Relaxed structures: Pd5CaSe

In Pd5CaSe, every Ca atom was replaced by Zn or Tl. Each began in the structure of Pd5CaSe, and the atoms and the lattice relaxed within its symmetry.

Pd5TlSe (P4/mmm), relaxed in PBEsol:
{"group": "P4/mmm", "cell": {"a": 4.023, "c": 7.091}, "sites": [["Pd", "1a", 0, 0, 0], ["Pd", "4i", 0, 0.5, 0.2864], ["Se", "1b", 0, 0, 0.5], ["Tl", "1c", 0.5, 0.5, 0]]}

Pd5TlSe (P4/mmm), held on the lattice of Pd5CaSe, relaxed in PBEsol:
{"group": "P4/mmm", "cell": {"a": 4.048, "c": 7.089}, "sites": [["Pd", "1a", 0, 0, 0], ["Pd", "4i", 0, 0.5, 0.2862], ["Se", "1b", 0, 0, 0.5], ["Tl", "1c", 0.5, 0.5, 0]]}
